Relaxed structures: CrB

In CrB, every B atom was replaced by C, Al or P. Each began in the structure of CrB, and the atoms and the lattice relaxed within its symmetry.

CrB (Cmcm), relaxed in PBEsol (VASP):
{"group": "Cmcm", "cell": {"a": 2.892, "b": 7.774, "c": 2.894}, "sites": [["B", "4c", 0, 0.4347, 0.25], ["Cr", "4c", 0, 0.1455, 0.25]]}

CrC (Cmcm), relaxed in PBEsol (VASP):
{"group": "Cmcm", "cell": {"a": 2.609, "b": 7.06, "c": 3.42}, "sites": [["C", "4c", 0, 0.4037, 0.25], ["Cr", "4c", 0, 0.124, 0.25]]}

CrAl (Cmcm), spin-polarized, unstable to distortion according to a learned potential, relaxed in PBEsol (VASP):
{"group": "Cmcm", "cell": {"a": 2.549, "b": 9.728, "c": 4.173}, "sites": [["Al", "4c", 0, 0.4274, 0.25], ["Cr", "4c", 0, 0.1758, 0.25]]}

CrP (Cmcm), relaxed in PBEsol (VASP):
{"group": "Cmcm", "cell": {"a": 2.969, "b": 7.954, "c": 3.887}, "sites": [["Cr", "4c", 0, 0.1274, 0.25], ["P", "4c", 0, 0.408, 0.25]]}

CrC (Cmcm), held on the lattice of CrB, relaxed in PBEsol (VASP):
{"group": "Cmcm", "cell": {"a": 2.892, "b": 7.774, "c": 2.894}, "sites": [["C", "4c", 0, 0.382, 0.25], ["Cr", "4c", 0, 0.1348, 0.25]]}
